Relaxed structures: AlBAs2

A uniaxial stress strained AlBAs2 along [1-100]. Positive strain is tensile. Indices refer to the conventional cell of the ordered crystal (R3m). On the cubic axes of the simpler crystal in which B and Al aren't told apart, [1-100] is of the type <211>. The atoms and the rest of the lattice relaxed, so that the only stress is the imposed one.

AlBAs2 (R3m), +1.2% uniaxial strain along [1-100], relaxed in PBE (VASP):
{"group": "Cm", "cell": {"a": 6.519, "b": 3.71, "c": 6.607, "beta": 109.34}, "sites": [["Al", "2a", 0.0003, 0, 0.998], ["As", "2a", 0.3665, 0.5, 0.5992], ["As", "2a", 0.3856, 0, 0.1589], ["B", "2a", 0.4976, 0, 0.4939]]}

AlBAs2 (R3m), +2.4% uniaxial strain along [1-100], relaxed in PBE (VASP):
{"group": "Cm", "cell": {"a": 6.597, "b": 3.701, "c": 6.609, "beta": 109.69}, "sites": [["Al", "2a", 0.4986, 0.5, 0.0013], ["As", "2a", 0.1152, 0.5, 0.8418], ["As", "2a", 0.1333, 0, 0.4007], ["B", "2a", 0.003, 0.5, 0.5062]]}

AlBAs2 (R3m), +3.6% uniaxial strain along [1-100], relaxed in PBE (VASP):
{"group": "Cm", "cell": {"a": 6.674, "b": 3.693, "c": 6.611, "beta": 110.01}, "sites": [["Al", "2a", 0.4974, 0.5, 0.0006], ["As", "2a", 0.1159, 0.5, 0.8424], ["As", "2a", 0.1329, 0, 0.4007], ["B", "2a", 0.0038, 0.5, 0.5063]]}

AlBAs2 (R3m), +3.6% uniaxial strain along [1-100], other dimensions held, relaxed in PBE (VASP):
{"group": "Cm", "cell": {"a": 6.674, "b": 3.719, "c": 6.63, "beta": 109.61}, "sites": [["Al", "2a", 0.4972, 0.5, 0.0003], ["As", "2a", 0.1154, 0.5, 0.8423], ["As", "2a", 0.1333, 0, 0.4006], ["B", "2a", 0.0041, 0.5, 0.5068]]}
